Relaxed structures: Cd2Zn2S3Se

One point defect at a time was put into Cd2Zn2S3Se: S vacancy (site 2 of 2); S interstitial. The perfect cell has 32 atoms. Its lattice was held, and the atoms relaxed.

Cd2Zn2S3Se (Fmm2), relaxed in HSE06:
{"group": "Fmm2", "cell": {"a": 8.027, "b": 8.078, "c": 11.539}, "sites": [["Cd", "8d", 0.243, 0, 0.5033], ["S", "4a", 0, 0, 0.3626], ["S", "8b", 0.25, 0.25, 0.1365], ["Se", "4a", 0, 0, 0.8632], ["Zn", "8c", 0, 0.2417, 0.2473]]}

Cd2Zn2S3Se (Fmm2), relaxed in r2SCAN+D3(BJ)-ATM:
{"group": "Fmm2", "cell": {"a": 7.946, "b": 7.999, "c": 11.498}, "sites": [["Cd", "8d", 0.2425, 0, 0.5034], ["S", "4a", 0, 0, 0.3613], ["S", "8b", 0.25, 0.25, 0.1375], ["Se", "4a", 0, 0, 0.8625], ["Zn", "8c", 0, 0.2417, 0.2472]]}

A neutral S vacancy (site 2 of 2) in Cd2Zn2S3Se (Fmm2), 32-atom cell, relaxed in HSE06:
{"group": "Imm2", "cell": {"a": 8.078, "b": 16.054, "c": 11.539}, "sites": [["Cd", "4d", 0, 0.0869, 0.9866], ["Cd", "4d", 0, 0.1265, 0.5023], ["Cd", "4d", 0, 0.367, 0.5147], ["Cd", "4d", 0, 0.3707, 0.9972], ["S", "2b", 0, 0.5, 0.8679], ["S", "4d", 0, 0.2506, 0.3662], ["S", "8e", 0.2443, 0.1252, 0.1382], ["S", "8e", 0.249, 0.3743, 0.1371], ["Se", "2a", 0, 0, 0.3625], ["Se", "2b", 0, 0.5, 0.3742], ["Se", "4d", 0, 0.2361, 0.8692], ["Zn", "4c", 0.2159, 0.5, 0.2299], ["Zn", "4c", 0.238, 0.5, 0.7467], ["Zn", "8e", 0.2434, 0.2474, 0.2518]]}

A neutral S vacancy (site 2 of 2) in Cd2Zn2S3Se (Fmm2), 32-atom cell, relaxed in PBEsol:
{"group": "Imm2", "cell": {"a": 7.977, "b": 15.848, "c": 11.434}, "sites": [["Cd", "4d", 0, 0.1281, 0.0009], ["Cd", "4d", 0, 0.1337, 0.4846], ["Cd", "4d", 0, 0.3734, 0.497], ["Cd", "4d", 0, 0.4131, 0.0177], ["S", "2a", 0, 0, 0.1337], ["S", "4d", 0, 0.2496, 0.6344], ["S", "8e", 0.2411, 0.3752, 0.8632], ["S", "8e", 0.2497, 0.1259, 0.8611], ["Se", "2a", 0, 0, 0.624], ["Se", "2b", 0, 0.5, 0.6384], ["Se", "4d", 0, 0.2628, 0.1314], ["Zn", "4c", 0.2199, 0, 0.7662], ["Zn", "4c", 0.2381, 0, 0.2542], ["Zn", "8e", 0.2428, 0.2531, 0.7489]]}

A neutral S vacancy (site 2 of 2) in Cd2Zn2S3Se (Fmm2), 32-atom cell, relaxed in r2SCAN:
{"group": "Imm2", "cell": {"a": 8.033, "b": 15.96, "c": 11.531}, "sites": [["Cd", "4d", 0, 0.1288, 0.0022], ["Cd", "4d", 0, 0.1336, 0.4844], ["Cd", "4d", 0, 0.3734, 0.4972], ["Cd", "4d", 0, 0.4137, 0.0166], ["S", "2a", 0, 0, 0.1338], ["S", "4d", 0, 0.2494, 0.6346], ["S", "8e", 0.2423, 0.3748, 0.8618], ["S", "8e", 0.2491, 0.1257, 0.8613], ["Se", "2a", 0, 0, 0.6251], ["Se", "2b", 0, 0.5, 0.6381], ["Se", "4d", 0, 0.2634, 0.1316], ["Zn", "4c", 0.216, 0, 0.7688], ["Zn", "4c", 0.2385, 0, 0.2539], ["Zn", "8e", 0.243, 0.2529, 0.7484]]}

A neutral S vacancy (site 2 of 2) in Cd2Zn2S3Se (Fmm2), 32-atom cell, relaxed in r2SCAN+D3(BJ)-ATM:
{"group": "Imm2", "cell": {"a": 7.999, "b": 15.893, "c": 11.498}, "sites": [["Cd", "4d", 0, 0.0866, 0.9801], ["Cd", "4d", 0, 0.1266, 0.5033], ["Cd", "4d", 0, 0.3663, 0.516], ["Cd", "4d", 0, 0.372, 0.9989], ["S", "2b", 0, 0.5, 0.8654], ["S", "4d", 0, 0.2505, 0.3655], ["S", "8e", 0.2405, 0.125, 0.137], ["S", "8e", 0.2495, 0.3745, 0.1397], ["Se", "2a", 0, 0, 0.362], ["Se", "2b", 0, 0.5, 0.3759], ["Se", "4d", 0, 0.2376, 0.8681], ["Zn", "4c", 0.2197, 0.5, 0.2344], ["Zn", "4c", 0.2391, 0.5, 0.7455], ["Zn", "8e", 0.2425, 0.2468, 0.2511]]}

A neutral S interstitial in Cd2Zn2S3Se (Fmm2), 32-atom cell, relaxed in HSE06:
{"group": "C2", "cell": {"a": 17.972, "b": 11.539, "c": 8.078, "beta": 116.71}, "sites": [["Cd", "4c", 0.0048, 0.3783, 0.7585], ["Cd", "4c", 0.0069, 0.868, 0.2797], ["Cd", "4c", 0.2427, 0.8811, 0.4916], ["Cd", "4c", 0.2473, 0.8803, 0.9988], ["S", "2a", 0, 0.5119, 0], ["S", "2b", 0, 0.0166, 0.5], ["S", "2b", 0, 0.5052, 0.5], ["S", "4c", 0.0653, 0.975, 0.0741], ["S", "4c", 0.1283, 0.7293, 0.3829], ["S", "4c", 0.1284, 0.2432, 0.8759], ["S", "4c", 0.2436, 0.5107, 0.7439], ["S", "4c", 0.2489, 0.0117, 0.7495], ["Se", "4c", 0.1236, 0.7328, 0.8693], ["Se", "4c", 0.1266, 0.2449, 0.3804], ["Zn", "4c", 0.1213, 0.6157, 0.6137], ["Zn", "4c", 0.125, 0.6216, 0.1329], ["Zn", "4c", 0.1269, 0.1246, 0.6353], ["Zn", "4c", 0.1427, 0.1419, 0.1356]]}

A neutral S interstitial in Cd2Zn2S3Se (Fmm2), 32-atom cell, relaxed in PBEsol:
{"group": "C2", "cell": {"a": 17.742, "b": 11.434, "c": 7.977, "beta": 116.72}, "sites": [["Cd", "4c", 0.005, 0.6331, 0.2593], ["Cd", "4c", 0.0068, 0.1243, 0.7802], ["Cd", "4c", 0.2419, 0.1359, 0.9908], ["Cd", "4c", 0.247, 0.135, 0.4979], ["S", "2a", 0, 0.2736, 0], ["S", "2a", 0, 0.7598, 0], ["S", "2b", 0, 0.7676, 0.5], ["S", "4c", 0.0672, 0.228, 0.5728], ["S", "4c", 0.1278, 0.9835, 0.8823], ["S", "4c", 0.1286, 0.4977, 0.3759], ["S", "4c", 0.2437, 0.7658, 0.2442], ["S", "4c", 0.2491, 0.2672, 0.2495], ["Se", "4c", 0.1235, 0.9866, 0.3686], ["Se", "4c", 0.1268, 0.4994, 0.8807], ["Zn", "4c", 0.121, 0.87, 0.1128], ["Zn", "4c", 0.125, 0.8764, 0.6329], ["Zn", "4c", 0.1272, 0.3797, 0.136], ["Zn", "4c", 0.1424, 0.3967, 0.6351]]}

A neutral S interstitial in Cd2Zn2S3Se (Fmm2), 32-atom cell, relaxed in r2SCAN:
{"group": "C2", "cell": {"a": 17.867, "b": 11.531, "c": 8.033, "beta": 116.72}, "sites": [["Cd", "4c", 0.0048, 0.6326, 0.2591], ["Cd", "4c", 0.0058, 0.1237, 0.7784], ["Cd", "4c", 0.2416, 0.1357, 0.9903], ["Cd", "4c", 0.2472, 0.1352, 0.4987], ["S", "2a", 0, 0.2731, 0], ["S", "2a", 0, 0.76, 0], ["S", "2b", 0, 0.7675, 0.5], ["S", "4c", 0.0663, 0.2304, 0.5718], ["S", "4c", 0.1272, 0.9834, 0.8811], ["S", "4c", 0.1286, 0.497, 0.3758], ["S", "4c", 0.2427, 0.7664, 0.2427], ["S", "4c", 0.2489, 0.2673, 0.2492], ["Se", "4c", 0.1241, 0.986, 0.3691], ["Se", "4c", 0.127, 0.499, 0.8803], ["Zn", "4c", 0.1205, 0.8705, 0.1118], ["Zn", "4c", 0.125, 0.8761, 0.6327], ["Zn", "4c", 0.1271, 0.3797, 0.1352], ["Zn", "4c", 0.1434, 0.3966, 0.6359]]}

A neutral S interstitial in Cd2Zn2S3Se (Fmm2), 32-atom cell, relaxed in r2SCAN+D3(BJ)-ATM:
{"group": "C2", "cell": {"a": 17.792, "b": 11.498, "c": 7.999, "beta": 116.72}, "sites": [["Cd", "4c", 0.005, 0.3777, 0.7597], ["Cd", "4c", 0.0057, 0.8691, 0.2785], ["Cd", "4c", 0.2413, 0.8809, 0.4899], ["Cd", "4c", 0.247, 0.8804, 0.9986], ["S", "2a", 0, 0.5129, 0], ["S", "2b", 0, 0.0187, 0.5], ["S", "2b", 0, 0.5048, 0.5], ["S", "4c", 0.0665, 0.9755, 0.0711], ["S", "4c", 0.1271, 0.7286, 0.3808], ["S", "4c", 0.1287, 0.2422, 0.8757], ["S", "4c", 0.2426, 0.5116, 0.7426], ["S", "4c", 0.249, 0.0125, 0.7492], ["Se", "4c", 0.1241, 0.731, 0.8689], ["Se", "4c", 0.127, 0.2443, 0.3805], ["Zn", "4c", 0.1203, 0.6155, 0.6113], ["Zn", "4c", 0.1251, 0.6212, 0.1326], ["Zn", "4c", 0.1272, 0.1249, 0.6352], ["Zn", "4c", 0.1435, 0.1421, 0.1362]]}
